Relaxed structures: HfNbTi2Si4

Biaxial strain was applied to HfNbTi2Si4 in the (001) plane. Positive strain is tensile. Indices refer to the conventional cell of the ordered crystal (Pmmm). The atoms and the rest of the lattice relaxed, so that the only stress is the imposed one.

HfNbTi2Si4 (Pmmm), -2% biaxial strain in the (001) plane, relaxed in PBEsol (VASP):
{"group": "Pmmm", "cell": {"a": 3.546, "b": 4.354, "c": 7.723}, "sites": [["Hf", "1e", 0, 0.5, 0], ["Nb", "1b", 0.5, 0, 0], ["Si", "2q", 0, 0, 0.2586], ["Si", "2t", 0.5, 0.5, 0.2616], ["Ti", "1d", 0.5, 0, 0.5], ["Ti", "1g", 0, 0.5, 0.5]]}

HfNbTi2Si4 (Pmmm), -1% biaxial strain in the (001) plane, relaxed in PBEsol (VASP):
{"group": "Pmmm", "cell": {"a": 3.582, "b": 4.399, "c": 7.645}, "sites": [["Hf", "1e", 0, 0.5, 0], ["Nb", "1b", 0.5, 0, 0], ["Si", "2q", 0, 0, 0.2587], ["Si", "2t", 0.5, 0.5, 0.2617], ["Ti", "1d", 0.5, 0, 0.5], ["Ti", "1g", 0, 0.5, 0.5]]}

HfNbTi2Si4 (Pmmm), +1% biaxial strain in the (001) plane, relaxed in PBEsol (VASP):
{"group": "Pmmm", "cell": {"a": 3.654, "b": 4.488, "c": 7.492}, "sites": [["Hf", "1e", 0, 0.5, 0], ["Nb", "1b", 0.5, 0, 0], ["Si", "2q", 0, 0, 0.2585], ["Si", "2t", 0.5, 0.5, 0.2616], ["Ti", "1d", 0.5, 0, 0.5], ["Ti", "1g", 0, 0.5, 0.5]]}

HfNbTi2Si4 (Pmmm), +2% biaxial strain in the (001) plane, relaxed in PBEsol (VASP):
{"group": "Pmmm", "cell": {"a": 3.69, "b": 4.532, "c": 7.414}, "sites": [["Hf", "1e", 0, 0.5, 0], ["Nb", "1b", 0.5, 0, 0], ["Si", "2q", 0, 0, 0.2584], ["Si", "2t", 0.5, 0.5, 0.2615], ["Ti", "1d", 0.5, 0, 0.5], ["Ti", "1g", 0, 0.5, 0.5]]}

HfNbTi2Si4 (Pmmm), +2% biaxial strain in the (001) plane, other dimensions held, relaxed in PBEsol (VASP):
{"group": "Pmmm", "cell": {"a": 3.69, "b": 4.532, "c": 7.569}, "sites": [["Hf", "1e", 0, 0.5, 0], ["Nb", "1b", 0.5, 0, 0], ["Si", "2q", 0, 0, 0.2579], ["Si", "2t", 0.5, 0.5, 0.2612], ["Ti", "1d", 0.5, 0, 0.5], ["Ti", "1g", 0, 0.5, 0.5]]}
